Relaxed structures: HfZr3SeTe7

In HfZr3SeTe7, one Te atom in 14 (site 5 of 7) was replaced by S, As or Bi. All runs used one cell of 24 atoms, in which the atoms and the lattice relaxed.

S substituting for Te (site 5 of 7) in HfZr3SeTe7 (Pm), 1 in 14, relaxed in r2SCAN+D3(BJ):
24
Lattice="6.8115 -3.9346 0.017 -6.8115 -3.9346 -0.017 -0.0328 -3.9346 -13.3878" pbc="T T T"
Te -4.594 -7.869 -11.705
Te 2.228 -7.869 -11.675
Te -1.153 -9.846 -11.648
Te -1.153 -5.892 -11.648
Te -2.291 -7.869 -8.516
Te -5.695 -5.909 -8.512
Te 1.116 -5.894 -8.495
S -2.279 -3.935 -8.039
Zr -3.394 -5.846 -6.761
Zr -0.021 -7.869 -6.708
Zr 3.417 -5.958 -6.744
Zr -0.083 -3.935 -6.727
Te 2.261 -3.935 -4.97
Te 2.239 -7.869 -4.91
Te -1.164 -5.916 -4.903
Te 5.648 -5.888 -4.886
Te 1.123 -5.896 -1.81
Te 1.123 -1.974 -1.81
Se -2.238 -3.935 -1.553
Se 4.567 -3.935 -1.545
Zr -3.362 -5.902 -0.104
Zr 3.45 -5.902 -0.087
Hf 6.773 -3.935 -0.056
Hf -0.036 -3.935 -0.049

S substituting for Te (site 5 of 7) in HfZr3SeTe7 (Pm), 1 in 14, relaxed in rVV10:
24
Lattice="6.8664 -3.9674 0.0161 -6.8664 -3.9674 -0.0161 -0.0312 -3.9674 -13.4181" pbc="T T T"
Te -4.625 -7.935 -11.706
Te 2.255 -7.935 -11.672
Te -1.163 -9.931 -11.643
Te -1.163 -5.939 -11.643
Te -2.31 -7.935 -8.561
Te -5.743 -5.958 -8.555
Te 1.123 -5.945 -8.539
S -2.298 -3.967 -8.077
Zr 3.446 -6.012 -6.763
Zr -3.42 -5.89 -6.779
Zr -0.022 -7.935 -6.715
Zr -0.088 -3.967 -6.742
Te 2.281 -3.967 -4.956
Te 2.259 -7.935 -4.889
Te -1.177 -5.965 -4.878
Te 5.69 -5.937 -4.862
Te 1.135 -5.943 -1.844
Te 1.135 -1.992 -1.844
Se -2.255 -3.967 -1.593
Se 4.603 -3.967 -1.59
Zr -3.385 -5.951 -0.112
Zr 3.481 -5.951 -0.096
Hf 6.828 -3.967 -0.061
Hf -0.035 -3.967 -0.046

As substituting for Te (site 5 of 7) in HfZr3SeTe7 (Pm), 1 in 14, relaxed in r2SCAN+D3(BJ):
24
Lattice="6.8163 -3.9362 0.0174 -6.8163 -3.9362 -0.0174 -0.0337 -3.9362 -13.2812" pbc="T T T"
Te -4.592 -7.872 -11.587
Te 2.236 -7.872 -11.554
Te -1.151 -9.852 -11.526
Te -1.151 -5.893 -11.526
Te -2.287 -7.872 -8.454
Te -5.709 -5.901 -8.452
Te 1.107 -5.908 -8.435
As -2.289 -3.936 -8.184
Zr 3.423 -5.976 -6.7
Zr -3.393 -5.833 -6.717
Zr -0.108 -3.936 -6.688
Zr -0.028 -7.872 -6.649
Te 2.234 -7.872 -4.85
Te 2.253 -3.936 -4.919
Te -1.17 -5.92 -4.843
Te 5.647 -5.889 -4.826
Te 1.13 -5.897 -1.792
Te 1.13 -1.976 -1.792
Se -2.232 -3.936 -1.536
Se 4.578 -3.936 -1.529
Zr -3.358 -5.905 -0.091
Zr -3.358 -1.968 -0.091
Hf -0.031 -3.936 -0.031
Hf 6.783 -3.936 -0.039

As substituting for Te (site 5 of 7) in HfZr3SeTe7 (Pm), 1 in 14, relaxed in rVV10:
24
Lattice="6.8796 -3.9752 0.0195 -6.8796 -3.9752 -0.0195 -0.0381 -3.9752 -13.3204" pbc="T T T"
Te -4.637 -7.95 -11.601
Te 2.256 -7.95 -11.563
Te -1.169 -9.952 -11.533
Te -1.169 -5.948 -11.533
Te -2.312 -7.95 -8.498
Te -5.764 -5.96 -8.496
Te 1.115 -5.966 -8.477
As -2.311 -3.975 -8.243
Zr -0.03 -7.95 -6.661
Zr 3.454 -6.037 -6.717
Zr -3.425 -5.888 -6.737
Zr -0.114 -3.975 -6.703
Te 2.274 -3.975 -4.91
Te 2.255 -7.95 -4.836
Te -1.185 -5.978 -4.827
Te 5.694 -5.948 -4.808
Te 1.143 -5.953 -1.824
Te 1.143 -1.997 -1.824
Se -2.255 -3.975 -1.574
Se 4.617 -3.975 -1.568
Zr -3.386 -5.962 -0.098
Zr -3.386 -1.988 -0.098
Hf -0.032 -3.975 -0.031
Hf 6.843 -3.975 -0.043

Bi substituting for Te (site 5 of 7) in HfZr3SeTe7 (Pm), 1 in 14, relaxed in r2SCAN+D3(BJ):
24
Lattice="6.8311 -3.9459 0.0079 -6.8311 -3.9459 -0.0079 -0.0157 -3.9459 -13.348" pbc="T T T"
Te -4.585 -7.892 -11.654
Te -1.132 -9.873 -11.607
Te 2.253 -7.892 -11.64
Te -1.132 -5.911 -11.607
Bi -2.288 -3.946 -8.606
Te -2.28 -7.892 -8.454
Te -5.712 -5.913 -8.449
Te 1.119 -5.925 -8.441
Zr -3.429 -5.918 -6.661
Zr 3.402 -5.919 -6.653
Zr -0.016 -7.892 -6.648
Zr -0.018 -3.946 -6.641
Te 2.269 -7.892 -4.871
Te -1.162 -5.92 -4.862
Te 5.669 -5.918 -4.854
Te 2.271 -3.946 -4.872
Te 1.127 -5.915 -1.8
Te 1.127 -1.977 -1.8
Se -2.245 -3.946 -1.539
Se 4.582 -3.946 -1.536
Zr -3.367 -5.918 -0.091
Hf -0.036 -3.946 -0.051
Hf 6.796 -3.946 -0.053
Zr -3.367 -1.973 -0.091

Bi substituting for Te (site 5 of 7) in HfZr3SeTe7 (Pm), 1 in 14, relaxed in rVV10:
24
Lattice="6.8812 -3.976 0.006 -6.8812 -3.976 -0.006 -0.012 -3.976 -13.4341" pbc="T T T"
Te -1.138 -9.947 -11.661
Te -4.612 -7.952 -11.708
Te 2.275 -7.952 -11.698
Te -1.138 -5.957 -11.661
Bi -2.305 -3.976 -8.695
Te -2.297 -7.952 -8.527
Te -5.752 -5.96 -8.519
Te 1.129 -5.968 -8.513
Zr -0.015 -7.952 -6.683
Zr -3.455 -5.969 -6.692
Zr 3.426 -5.959 -6.686
Zr -0.009 -3.976 -6.67
Te 2.292 -7.952 -4.874
Te -1.17 -5.963 -4.862
Te 5.711 -5.965 -4.856
Te 2.292 -3.976 -4.867
Te 1.137 -5.961 -1.84
Te 1.137 -1.991 -1.84
Se -2.266 -3.976 -1.588
Se 4.612 -3.976 -1.584
Zr -3.389 -5.964 -0.098
Hf -0.04 -3.976 -0.061
Hf 6.844 -3.976 -0.062
Zr -3.389 -1.988 -0.098
